Relaxed structures: ScZrRh2

Films of ScZrRh2 with (110) faces were cut to different thicknesses. Each has the bulk's composition, and bare surfaces. The in-plane lattice was held at the bulk's, and all atoms relaxed.

The (110) surface of ScZrRh2 (Fm-3m), 4.6 Å film, relaxed in r2SCAN:
8
Lattice="4.595 0 0 0 6.4983 0 0 0 15.2793" pbc="T T F"
Sc 2.297 3.249 6.39
Zr 2.297 0 6.554
Rh 0 1.596 6.711
Rh 0 4.902 6.711
Rh 2.297 1.653 8.568
Rh 2.297 4.845 8.568
Zr 0 3.249 8.725
Sc 0 0 8.889

The (110) surface of ScZrRh2 (Fm-3m), 4.6 Å film, relaxed in PBEsol:
8
Lattice="4.5581 0 0 0 6.4461 0 0 0 15.2793" pbc="T T F"
Sc 2.279 3.223 6.394
Zr 2.279 0 6.55
Rh 0 1.58 6.725
Rh 0 4.866 6.725
Rh 2.279 1.643 8.555
Rh 2.279 4.803 8.555
Zr 0 3.223 8.73
Sc 0 0 8.885

The (110) surface of ScZrRh2 (Fm-3m), 6.8 Å film, relaxed in r2SCAN:
12
Lattice="4.595 0 0 0 6.4983 0 0 0 17.5587" pbc="T T F"
Sc 2.297 3.249 6.364
Zr 2.297 0 6.495
Rh 0 1.603 6.666
Rh 0 4.895 6.666
Sc 0 0 8.779
Rh 2.297 1.623 8.779
Zr 0 3.249 8.779
Rh 2.297 4.876 8.779
Rh 0 1.603 10.892
Rh 0 4.895 10.892
Zr 2.297 0 11.063
Sc 2.297 3.249 11.195

The (110) surface of ScZrRh2 (Fm-3m), 6.8 Å film, relaxed in PBEsol:
12
Lattice="4.5581 0 0 0 6.4461 0 0 0 17.5587" pbc="T T F"
Sc 2.279 3.223 6.379
Zr 2.279 0 6.515
Rh 0 1.591 6.679
Rh 0 4.856 6.679
Sc 0 0 8.779
Rh 2.279 1.611 8.779
Zr 0 3.223 8.779
Rh 2.279 4.835 8.779
Rh 0 1.591 10.88
Rh 0 4.856 10.88
Zr 2.279 0 11.044
Sc 2.279 3.223 11.18

The (110) surface of ScZrRh2 (Fm-3m), 9.1 Å film, relaxed in r2SCAN:
16
Lattice="4.595 0 0 0 6.4983 0 0 0 19.838" pbc="T T F"
Sc 2.297 3.249 6.333
Zr 2.297 0 6.475
Rh 0 1.594 6.683
Rh 0 4.904 6.683
Rh 2.297 1.617 8.74
Zr 0 3.249 8.723
Rh 2.297 4.881 8.74
Sc 0 0 8.789
Sc 2.297 3.249 11.049
Zr 2.297 0 11.115
Rh 0 1.632 11.098
Rh 0 4.866 11.098
Rh 2.297 1.655 13.155
Rh 2.297 4.843 13.155
Zr 0 3.249 13.363
Sc 0 0 13.505

The (110) surface of ScZrRh2 (Fm-3m), 9.1 Å film, relaxed in PBEsol:
16
Lattice="4.5581 0 0 0 6.4461 0 0 0 19.838" pbc="T T F"
Sc 2.279 3.223 6.362
Zr 2.279 0 6.501
Rh 0 1.582 6.705
Rh 0 4.864 6.705
Rh 2.279 1.605 8.745
Zr 0 3.223 8.74
Rh 2.279 4.841 8.745
Sc 0 0 8.798
Sc 2.279 3.223 11.04
Zr 2.279 0 11.098
Rh 0 1.618 11.093
Rh 0 4.828 11.093
Rh 2.279 1.641 13.133
Rh 2.279 4.805 13.133
Zr 0 3.223 13.337
Sc 0 0 13.476

The (110) surface of ScZrRh2 (Fm-3m), 11.4 Å film, relaxed in r2SCAN:
20
Lattice="4.595 0 0 0 6.4983 0 0 0 22.1174" pbc="T T F"
Sc 2.297 3.249 6.313
Zr 2.297 0 6.46
Rh 0 1.594 6.675
Rh 0 4.904 6.675
Zr 0 3.249 8.712
Sc 0 0 8.764
Rh 2.297 1.623 8.766
Rh 2.297 4.876 8.766
Zr 2.297 0 11.059
Rh 0 1.632 11.059
Sc 2.297 3.249 11.059
Rh 0 4.866 11.059
Sc 0 0 13.353
Rh 2.297 1.623 13.351
Zr 0 3.249 13.406
Rh 2.297 4.876 13.351
Rh 0 1.594 15.443
Rh 0 4.904 15.443
Zr 2.297 0 15.658
Sc 2.297 3.249 15.804

The (110) surface of ScZrRh2 (Fm-3m), 11.4 Å film, relaxed in PBEsol:
20
Lattice="4.5581 0 0 0 6.4461 0 0 0 22.1174" pbc="T T F"
Sc 2.279 3.223 6.353
Zr 2.279 0 6.498
Rh 0 1.582 6.704
Rh 0 4.864 6.704
Zr 0 3.223 8.735
Sc 0 0 8.785
Rh 2.279 1.611 8.776
Rh 2.279 4.835 8.776
Zr 2.279 0 11.059
Rh 0 1.619 11.059
Sc 2.279 3.223 11.059
Rh 0 4.827 11.059
Sc 0 0 13.333
Rh 2.279 1.611 13.342
Rh 2.279 4.835 13.342
Zr 0 3.223 13.382
Rh 0 1.582 15.414
Rh 0 4.864 15.414
Zr 2.279 0 15.62
Sc 2.279 3.223 15.764
